Relaxed structures: AgCl

In AgCl, every Ag atom was replaced by Na or Au. Each began in the structure of AgCl, and the atoms and the lattice relaxed within its symmetry.

AgCl (R3m), relaxed in PBEsol (VASP):
{"group": "R3m", "cell": {"a": 4.177, "c": 40.42}, "sites": [["Ag", "3a", 0, 0, 0], ["Ag", "3a", 0, 0, 0.4167], ["Ag", "3a", 0, 0, 0.5834], ["Ag", "3a", 0, 0, 0.8334], ["Cl", "3a", 0, 0, 0.3534], ["Cl", "3a", 0, 0, 0.5201], ["Cl", "3a", 0, 0, 0.7702], ["Cl", "3a", 0, 0, 0.9367]]}

NaCl (R3m), relaxed in PBEsol (VASP):
{"group": "R3m", "cell": {"a": 4.422, "c": 41.519}, "sites": [["Cl", "3a", 0, 0, 0.0642], ["Cl", "3a", 0, 0, 0.2301], ["Cl", "3a", 0, 0, 0.4808], ["Cl", "3a", 0, 0, 0.6468], ["Na", "3a", 0, 0, 0.1658], ["Na", "3a", 0, 0, 0.4166], ["Na", "3a", 0, 0, 0.5821], ["Na", "3a", 0, 0, 0.9995]]}

NaCl (R3m), held on the lattice of AgCl, relaxed in PBEsol (VASP):
{"group": "R3m", "cell": {"a": 4.177, "c": 40.416}, "sites": [["Cl", "3a", 0, 0, 0.0634], ["Cl", "3a", 0, 0, 0.2296], ["Cl", "3a", 0, 0, 0.4801], ["Cl", "3a", 0, 0, 0.6463], ["Na", "3a", 0, 0, 0.0001], ["Na", "3a", 0, 0, 0.1665], ["Na", "3a", 0, 0, 0.417], ["Na", "3a", 0, 0, 0.5829]]}

NaCl (R3m), held on the lattice of AgCl, relaxed in r2SCAN (VASP):
{"group": "R3m", "cell": {"a": 4.29, "c": 40.19}, "sites": [["Cl", "3a", 0, 0, 0.0644], ["Cl", "3a", 0, 0, 0.2302], ["Cl", "3a", 0, 0, 0.4808], ["Cl", "3a", 0, 0, 0.6471], ["Na", "3a", 0, 0, 0.1655], ["Na", "3a", 0, 0, 0.4163], ["Na", "3a", 0, 0, 0.5821], ["Na", "3a", 0, 0, 0.9996]]}
